Relaxed structures: MgVO3

In MgVO3, one Mg atom in 6 was replaced by Co or Ni. All runs used one cell of 30 atoms, in which the atoms and the lattice relaxed.

Co substituting for Mg in MgVO3 (Cmcm), 1 in 6, spin-polarized, relaxed in HSE06:
30
Lattice="-5.2675 0 5.2216 2.634 -5.0347 5.2219 2.634 5.0347 5.2219" pbc="T T T"
Mg 0.003 0.755 2.677
O -3.869 -0.013 3.989
O -1.381 0.006 3.984
O 1.386 0 3.982
O 0 -2.694 5.289
Mg 0 -0.75 5.289
V -2.628 0.707 5.293
V 2.629 0.707 5.285
O 2.632 2.34 5.284
Mg 2.636 4.285 5.29
O 1.252 -5.028 6.594
O -3.879 0.002 6.594
O -1.385 0 6.595
O 1.381 0.006 6.593
O -2.634 -2.342 7.899
O 2.62 -2.336 7.899
V -2.634 -0.706 7.899
V 2.623 -0.704 7.899
Mg -0.002 0.755 7.9
O 0.015 2.699 7.9
V 0.011 4.331 7.901
O -1.388 0.002 9.205
O 1.382 0.006 9.206
O 3.872 -0.015 9.209
O 0.003 -2.695 10.515
Mg -0.002 -0.749 10.51
V 2.634 0.708 10.511
O -1.398 -0.013 11.809
O 1.397 -0.015 11.812
Co 0 0.75 13.121

Co substituting for Mg in MgVO3 (Cmcm), 1 in 6, spin-polarized, relaxed in PBEsol:
30
Lattice="-5.2549 0 5.2128 2.6287 -5.0326 5.214 2.6287 5.0326 5.214" pbc="T T T"
Mg 0.013 0.761 2.667
O -3.859 0.015 3.98
O -1.379 0.023 3.977
O 1.382 -0.023 3.974
O 2.622 2.343 5.234
O 0.001 -2.685 5.28
Mg 0.001 -0.754 5.28
V -2.622 0.696 5.295
V 2.624 0.696 5.265
Mg 2.63 4.285 5.261
O 1.25 -5.027 6.581
O -3.87 -0.028 6.579
O -1.38 -0.023 6.587
O 1.38 0.023 6.583
O -2.627 -2.395 7.887
O 2.632 -2.328 7.874
V -2.627 -0.741 7.887
V 2.628 -0.68 7.883
Mg -0.011 0.761 7.894
O -0.002 2.705 7.901
V 0.003 4.353 7.891
O -1.383 -0.028 9.195
O 1.381 0.005 9.194
O 3.866 0.001 9.188
O 0.008 -2.689 10.541
Mg 0.001 -0.748 10.514
V 2.629 0.701 10.494
O -1.394 0.015 11.793
O 1.393 0.001 11.8
Co 0.002 0.766 13.101

Co substituting for Mg in MgVO3 (Cmcm), 1 in 6, spin-polarized, relaxed in r2SCAN:
30
Lattice="-5.2595 0 5.2281 2.6303 -5.0404 5.2287 2.6303 5.0404 5.2287" pbc="T T T"
Mg 0.005 0.749 2.678
O -3.871 -0.001 3.989
O -1.378 0.01 3.989
O 1.382 -0.007 3.985
O 0 -2.678 5.295
Mg 0 -0.743 5.295
V -2.625 0.712 5.303
V 2.626 0.712 5.288
O 2.628 2.359 5.276
Mg 2.631 4.297 5.291
O 1.252 -5.036 6.6
O -3.876 -0.01 6.601
O -1.381 -0.007 6.606
O 1.379 0.01 6.602
O -2.629 -2.383 7.909
O 2.624 -2.352 7.905
V -2.629 -0.727 7.909
V 2.623 -0.705 7.908
Mg -0.004 0.749 7.913
O 0.007 2.689 7.914
V 0.008 4.335 7.912
O -1.383 -0.01 9.218
O 1.379 0.004 9.22
O 3.874 -0.004 9.215
O 0.003 -2.681 10.543
Mg 0 -0.743 10.528
V 2.631 0.717 10.524
O -1.387 -0.001 11.83
O 1.387 -0.004 11.833
Co 0.001 0.749 13.138

Co substituting for Mg in MgVO3 (Cmcm), 1 in 6, spin-polarized, relaxed in r2SCAN+rVV10:
30
Lattice="-5.2453 0 5.2145 2.6232 -5.0321 5.2151 2.6232 5.0321 5.2151" pbc="T T T"
Mg 0.006 0.748 2.671
O -3.862 -0.001 3.979
O -1.373 0.011 3.979
O 1.377 -0.007 3.975
O 0 -2.669 5.282
Mg 0 -0.741 5.282
V -2.619 0.712 5.29
V 2.619 0.712 5.274
O 2.623 2.359 5.261
Mg 2.624 4.29 5.277
O 1.249 -5.027 6.582
O -3.867 -0.011 6.583
O -1.376 -0.007 6.589
O 1.374 0.011 6.584
O -2.622 -2.384 7.889
O 2.616 -2.352 7.885
V -2.622 -0.728 7.889
V 2.616 -0.705 7.888
Mg -0.005 0.748 7.892
O 0.008 2.68 7.894
V 0.008 4.327 7.891
O -1.378 -0.011 9.194
O 1.375 0.005 9.196
O 3.865 -0.004 9.191
O 0.001 -2.673 10.518
Mg 0 -0.742 10.501
V 2.624 0.717 10.497
O -1.383 -0.001 11.799
O 1.382 -0.004 11.802
Co 0.001 0.748 13.104

Co substituting for Mg in MgVO3 (Cmcm), 1 in 6, spin-polarized, relaxed in HISS:
30
Lattice="-5.2591 0 5.2102 2.6301 -5.0116 5.2107 2.6301 5.0116 5.2107" pbc="T T T"
Mg 0.002 0.749 2.672
O -3.86 -0.014 3.982
O -1.38 0.004 3.976
O 1.386 0.001 3.974
O 0 -2.687 5.277
Mg 0 -0.746 5.277
V -2.624 0.702 5.28
V 2.625 0.702 5.274
O 2.627 2.325 5.278
Mg 2.632 4.267 5.28
O 1.248 -5.005 6.58
O -3.87 0.004 6.581
O -1.385 0.001 6.581
O 1.381 0.004 6.579
O -2.629 -2.323 7.882
O 2.615 -2.321 7.882
V -2.629 -0.698 7.882
V 2.619 -0.699 7.882
Mg -0.002 0.749 7.882
O 0.016 2.69 7.883
V 0.012 4.312 7.884
O -1.388 0.004 9.184
O 1.382 0.007 9.185
O 3.863 -0.016 9.191
O 0.004 -2.686 10.488
Mg -0.002 -0.744 10.485
V 2.63 0.702 10.488
O -1.398 -0.014 11.783
O 1.398 -0.016 11.785
Co 0.001 0.744 13.093

Ni substituting for Mg in MgVO3 (Cmcm), 1 in 6, spin-polarized, relaxed in HSE06:
30
Lattice="-5.2712 0 5.2256 2.6351 -5.0099 5.2251 2.6351 5.0099 5.2251" pbc="T T T"
Mg 0.012 0.747 2.677
O -3.874 0.014 3.993
O -1.382 0.021 3.989
O 1.388 -0.021 3.98
O 2.623 2.335 5.246
O 0 -2.668 5.292
Mg 0 -0.733 5.292
V -2.629 0.703 5.31
V 2.628 0.703 5.274
Mg 2.636 4.276 5.288
O 1.252 -4.999 6.597
O -3.88 -0.022 6.6
O -1.388 -0.021 6.605
O 1.382 0.021 6.595
O -2.636 -2.379 7.905
O 2.63 -2.317 7.895
V -2.636 -0.747 7.905
V 2.624 -0.685 7.9
Mg -0.013 0.747 7.907
O 0.005 2.693 7.914
V 0.011 4.325 7.91
O -1.392 -0.022 9.21
O 1.382 0.011 9.212
O 3.875 0.005 9.211
Mg -0.002 -0.733 10.521
V 2.635 0.714 10.517
O 0.012 -2.675 10.564
O -1.398 0.014 11.817
O 1.394 0.005 11.823
Ni -0.001 0.687 13.13

Ni substituting for Mg in MgVO3 (Cmcm), 1 in 6, spin-polarized, relaxed in PBEsol:
30
Lattice="-5.2634 0 5.2062 2.6325 -5.0185 5.207 2.6325 5.0185 5.207" pbc="T T T"
Mg 0.016 0.76 2.661
O -3.857 0.032 3.981
O -1.38 0.032 3.973
O 1.379 -0.033 3.967
V 2.625 0.691 5.249
O 2.617 2.337 5.203
Mg 2.634 4.278 5.24
O 0.001 -2.674 5.273
Mg 0.001 -0.749 5.273
V -2.624 0.691 5.298
O 1.253 -5.01 6.572
O -3.879 -0.037 6.568
O -1.378 -0.033 6.58
O 1.381 0.032 6.573
O -2.631 -2.387 7.877
O 2.644 -2.314 7.857
V -2.631 -0.752 7.877
V 2.634 -0.667 7.871
Mg -0.015 0.76 7.886
O -0.011 2.705 7.897
V -0.001 4.352 7.883
O -1.383 -0.037 9.185
O 1.38 0.008 9.181
O 3.864 0.009 9.179
Mg 0 -0.74 10.514
V 2.633 0.701 10.48
O 0.016 -2.682 10.551
O -1.406 0.032 11.773
O 1.402 0.009 11.782
Ni 0.001 0.688 13.084

Ni substituting for Mg in MgVO3 (Cmcm), 1 in 6, spin-polarized, relaxed in r2SCAN:
30
Lattice="-5.265 0 5.2337 2.6318 -5.0147 5.233 2.6318 5.0147 5.233" pbc="T T T"
Mg 0.015 0.741 2.679
O -3.876 0.026 3.996
O -1.379 0.027 3.996
O 1.383 -0.029 3.983
O 2.619 2.353 5.235
O 0 -2.652 5.3
Mg 0 -0.725 5.3
V -2.626 0.709 5.324
V 2.625 0.709 5.277
Mg 2.632 4.288 5.291
O 1.252 -5.006 6.605
O -3.878 -0.033 6.609
O -1.384 -0.029 6.617
O 1.379 0.027 6.605
O -2.633 -2.418 7.917
O 2.632 -2.332 7.901
V -2.633 -0.769 7.917
V 2.622 -0.685 7.91
Mg -0.016 0.741 7.922
O -0.001 2.683 7.932
V 0.009 4.329 7.924
O -1.388 -0.033 9.225
O 1.379 0.009 9.228
O 3.877 0.014 9.221
Mg -0.001 -0.727 10.542
V 2.631 0.722 10.533
O 0.012 -2.661 10.599
O -1.39 0.026 11.838
O 1.386 0.014 11.846
Ni -0.001 0.679 13.15

Ni substituting for Mg in MgVO3 (Cmcm), 1 in 6, spin-polarized, relaxed in r2SCAN+rVV10:
30
Lattice="-5.2515 0 5.2205 2.625 -5.0058 5.2197 2.625 5.0058 5.2197" pbc="T T T"
Mg 0.016 0.74 2.672
O -3.866 0.028 3.987
O -1.375 0.03 3.986
O 1.379 -0.03 3.973
O 2.613 2.353 5.216
O -0.001 -2.643 5.287
Mg -0.001 -0.722 5.287
V -2.62 0.709 5.312
V 2.619 0.709 5.262
Mg 2.625 4.281 5.278
O 1.25 -4.997 6.588
O -3.869 -0.035 6.592
O -1.38 -0.03 6.601
O 1.374 0.03 6.587
O -2.626 -2.42 7.897
O 2.625 -2.331 7.878
V -2.626 -0.771 7.897
V 2.615 -0.685 7.889
Mg -0.017 0.74 7.902
O -0.001 2.675 7.915
V 0.009 4.321 7.904
O -1.383 -0.035 9.202
O 1.374 0.009 9.205
O 3.867 0.013 9.197
Mg -0.002 -0.725 10.515
V 2.624 0.722 10.507
O 0.011 -2.652 10.578
O -1.386 0.028 11.807
O 1.382 0.013 11.816
Ni -0.001 0.676 13.117

Ni substituting for Mg in MgVO3 (Cmcm), 1 in 6, spin-polarized, relaxed in HISS:
30
Lattice="-5.2612 0 5.2127 2.6314 -4.9859 5.2135 2.6314 4.9859 5.2135" pbc="T T T"
Mg 0.012 0.742 2.672
O -3.865 0.015 3.983
O -1.381 0.019 3.98
O 1.388 -0.021 3.971
O 2.618 2.319 5.238
O 0.001 -2.66 5.28
Mg 0.001 -0.729 5.28
V -2.624 0.698 5.297
V 2.625 0.698 5.263
Mg 2.632 4.258 5.278
O 1.249 -4.975 6.583
O -3.87 -0.021 6.585
O -1.387 -0.021 6.589
O 1.382 0.019 6.58
O -2.63 -2.363 7.886
O 2.627 -2.302 7.878
V -2.63 -0.741 7.886
V 2.621 -0.68 7.882
Mg -0.011 0.742 7.888
O 0.005 2.684 7.895
V 0.011 4.306 7.891
O -1.39 -0.021 9.188
O 1.384 0.011 9.191
O 3.869 0.005 9.191
O 0.014 -2.666 10.536
Mg 0 -0.728 10.495
V 2.632 0.708 10.493
O -1.395 0.015 11.789
O 1.395 0.005 11.796
Ni 0.001 0.682 13.1
